Relaxed structures: ScGeSbTe4

One point defect at a time was put into ScGeSbTe4: Sc vacancy (site 2 of 2); Cu interstitial. The perfect cell has 42 atoms. Its lattice was held, and the atoms relaxed.

ScGeSbTe4 (Cm), relaxed in r2SCAN:
{"group": "Cm", "cell": {"a": 13.764, "b": 5.989, "c": 12.114, "beta": 117.64}, "sites": [["Ge", "2a", 0.0168, 0, 0.4964], ["Ge", "2a", 0.0301, 0, 0.9961], ["Sb", "2a", 0.0269, 0.5, 0.7543], ["Sb", "2a", 0.2584, 0, 0.862], ["Sc", "2a", 0.0005, 0.5, 0.2549], ["Sc", "2a", 0.2341, 0, 0.3662], ["Te", "2a", 0.2281, 0.5, 0.37], ["Te", "2a", 0.2387, 0, 0.6168], ["Te", "2a", 0.2525, 0, 0.139], ["Te", "2a", 0.2537, 0.5, 0.8933], ["Te", "2a", 0.4764, 0, 0.4871], ["Te", "2a", 0.4927, 0.5, 0.7516], ["Te", "2a", 0.4954, 0.5, 0.2555], ["Te", "2a", 0.4955, 0, 0.0068]]}

ScGeSbTe4 (Cm), relaxed in PBEsol:
{"group": "Cm", "cell": {"a": 13.279, "b": 5.914, "c": 11.888, "beta": 117.09}, "sites": [["Ge", "2a", 0.0108, 0, 0.4937], ["Ge", "2a", 0.0218, 0, 0.996], ["Sb", "2a", 0.022, 0.5, 0.7563], ["Sb", "2a", 0.2524, 0, 0.8632], ["Sc", "2a", 0.0041, 0.5, 0.2567], ["Sc", "2a", 0.2358, 0, 0.3667], ["Te", "2a", 0.2389, 0.5, 0.3716], ["Te", "2a", 0.2432, 0, 0.617], ["Te", "2a", 0.2544, 0, 0.1357], ["Te", "2a", 0.2587, 0.5, 0.9053], ["Te", "2a", 0.4825, 0, 0.4889], ["Te", "2a", 0.4841, 0.5, 0.7437], ["Te", "2a", 0.4917, 0.5, 0.2478], ["Te", "2a", 0.4996, 0, 0.0074]]}

A neutral Sc vacancy (site 2 of 2) in ScGeSbTe4 (Cm), 42-atom cell, relaxed in r2SCAN:
41
Lattice="6.8819 -8.9837 -0.0052 -6.8819 -8.9837 0.0052 5.6122 0 -10.7351" pbc="T T T"
Ge -0.82 -8.984 -10.673
Te 5.507 -14.972 -10.647
Te 5.479 -8.984 -10.631
Te 5.507 -2.996 -10.647
Te 1.568 -8.984 -9.44
Te 8.321 -11.855 -9.202
Te 8.321 -6.113 -9.202
Te 4.081 -11.972 -8.016
Te -2.645 -8.984 -7.95
Sc 4.074 -8.984 -8.004
Te 4.081 -5.995 -8.016
Sc 4.281 -15.009 -7.921
Sc 4.281 -2.958 -7.921
Sc 6.742 -11.996 -6.763
Te 6.635 -8.984 -6.822
Sc 6.742 -5.972 -6.763
Te -0.144 -12.145 -6.709
Te -0.144 -5.822 -6.709
Te 2.157 -8.984 -5.67
Te 2.564 -14.997 -5.486
Ge 3.045 -11.75 -5.466
Ge -3.75 -8.984 -5.456
Ge 3.045 -6.218 -5.466
Te 2.564 -2.97 -5.486
Te 5.424 -11.212 -4.143
Te -1.44 -8.984 -4.118
Te 5.424 -6.755 -4.143
Sb 1.758 -14.954 -2.665
Sb 1.73 -8.984 -2.702
Sb 1.758 -3.013 -2.665
Te 1.306 -11.966 -2.649
Te -5.506 -8.984 -2.619
Te 1.306 -6.001 -2.649
Sb 4.369 -11.946 -1.57
Sb 4.369 -6.022 -1.57
Sb -2.597 -8.984 -1.508
Te -2.787 -12.026 -1.148
Te -2.787 -5.942 -1.148
Te 3.934 -8.984 -0.926
Ge 0.457 -11.944 -0.014
Ge 0.457 -6.024 -0.014

A neutral Sc vacancy (site 2 of 2) in ScGeSbTe4 (Cm), 42-atom cell, relaxed in PBEsol:
41
Lattice="6.6393 -8.8709 -0.0022 -6.6393 -8.8709 0.0022 5.4098 0 -10.5856" pbc="T T T"
Te 5.351 -14.783 -10.509
Ge -0.946 -8.871 -10.526
Te 5.35 -8.871 -10.472
Te 5.351 -2.959 -10.509
Te 1.508 -8.871 -9.284
Te 8.098 -11.54 -9.098
Te 8.098 -6.202 -9.098
Te 3.95 -11.836 -7.982
Te 3.95 -5.906 -7.982
Te -2.429 -8.871 -7.858
Sc 3.962 -8.871 -7.875
Sc 4.17 -14.813 -7.807
Sc 4.17 -2.929 -7.807
Sc 6.547 -11.836 -6.657
Te 6.523 -8.871 -6.68
Sc 6.547 -5.906 -6.657
Te -0.01 -11.984 -6.603
Te -0.01 -5.757 -6.603
Te 1.981 -8.871 -5.694
Te 2.555 -14.786 -5.392
Ge 2.833 -11.652 -5.427
Ge -3.676 -8.871 -5.374
Ge 2.833 -6.09 -5.427
Te 2.555 -2.956 -5.392
Te 5.27 -11.008 -4.095
Te -1.312 -8.871 -4.06
Te 5.27 -6.734 -4.095
Te 1.183 -11.816 -2.692
Sb 1.624 -8.871 -2.7
Te 7.932 -8.871 -2.675
Te 1.183 -5.925 -2.692
Sb 1.592 -14.773 -2.599
Sb 1.592 -2.969 -2.599
Sb 4.129 -11.816 -1.557
Sb 4.129 -5.926 -1.557
Sb -2.532 -8.871 -1.487
Te -2.735 -11.863 -0.949
Te -2.735 -5.879 -0.949
Te 3.818 -8.871 -0.808
Ge 0.354 -11.793 -0.006
Ge 0.354 -5.949 -0.006

A neutral Cu interstitial in ScGeSbTe4 (Cm), 42-atom cell, relaxed in r2SCAN:
43
Lattice="6.8819 -8.9837 -0.0052 -6.8819 -8.9837 0.0052 5.6122 0 -10.7351" pbc="T T T"
Te 5.5 -14.971 -10.673
Te 5.535 -8.984 -10.689
Te 5.5 -2.997 -10.673
Te 8.309 -11.985 -9.283
Te 8.309 -5.982 -9.283
Te 1.394 -8.984 -9.227
Sc 4.166 -14.953 -7.989
Te 4.119 -11.971 -8.031
Sc 4.164 -8.984 -8.038
Te 10.971 -8.984 -8.016
Te 4.119 -5.997 -8.031
Sc 4.166 -3.015 -7.989
Sc 6.788 -12.023 -6.826
Sc -0.166 -8.984 -6.79
Te 6.677 -8.984 -6.846
Sc 6.788 -5.945 -6.826
Te -0.248 -12 -6.685
Te -0.248 -5.967 -6.685
Te 2.546 -14.947 -5.505
Ge 3.035 -11.899 -5.453
Te 2.489 -8.984 -5.542
Ge 3.035 -6.068 -5.453
Te 2.546 -3.021 -5.505
Ge -3.829 -8.984 -5.413
Te 5.421 -11.476 -4.111
Te -1.452 -8.984 -4.107
Te 5.421 -6.492 -4.111
Cu 5.66 -8.984 -3.295
Te 1.294 -11.992 -2.687
Te 8.19 -8.984 -2.657
Te 1.294 -5.975 -2.687
Sb 1.741 -14.958 -2.595
Sb 1.674 -8.984 -2.619
Sb 1.741 -3.009 -2.595
Sb 4.252 -12.011 -1.449
Sb -2.534 -8.984 -1.436
Sb 4.252 -5.956 -1.449
Te -2.675 -11.983 -1.293
Te -2.675 -5.984 -1.293
Te 4.102 -8.984 -1.172
Ge 0.412 -12.014 -0.07
Ge 0.412 -5.953 -0.07
Ge -6.472 -8.984 -0.025

A neutral Cu interstitial in ScGeSbTe4 (Cm), 42-atom cell, relaxed in PBEsol:
43
Lattice="6.6393 -8.8709 -0.0022 -6.6393 -8.8709 0.0022 5.4098 0 -10.5856" pbc="T T T"
Te 5.367 -14.783 -10.511
Te 5.428 -8.871 -10.511
Te 5.367 -2.958 -10.511
Te 8.045 -11.82 -9.178
Te 8.045 -5.922 -9.178
Te 1.377 -8.871 -9.138
Te 3.964 -11.824 -8.002
Te 10.571 -8.871 -7.988
Te 3.964 -5.918 -8.002
Sc 4.044 -14.765 -7.865
Sc 4.051 -8.871 -7.903
Sc 4.044 -2.977 -7.865
Sc 6.564 -11.861 -6.724
Sc -0.15 -8.871 -6.688
Te 6.568 -8.871 -6.713
Sc 6.564 -5.881 -6.724
Te -0.118 -11.848 -6.566
Te -0.118 -5.894 -6.566
Te 2.47 -8.871 -5.463
Te 2.527 -14.763 -5.411
Ge 2.839 -11.795 -5.413
Ge -3.749 -8.871 -5.371
Ge 2.839 -5.947 -5.413
Te 2.527 -2.979 -5.411
Te 5.271 -11.328 -4.062
Te 5.271 -6.414 -4.062
Te -1.344 -8.871 -4.034
Cu 5.356 -8.871 -3.241
Te 1.191 -11.837 -2.719
Te 7.911 -8.871 -2.675
Te 1.191 -5.905 -2.719
Sb 1.543 -8.871 -2.593
Sb 1.582 -14.772 -2.538
Sb 1.582 -2.97 -2.538
Sb 4.043 -11.859 -1.415
Sb -2.507 -8.871 -1.357
Sb 4.043 -5.883 -1.415
Te -2.573 -11.832 -1.179
Te -2.573 -5.909 -1.179
Te 3.968 -8.871 -1.053
Ge 0.284 -11.849 -0.074
Ge 0.284 -5.893 -0.074
Ge -6.353 -8.871 -0.048
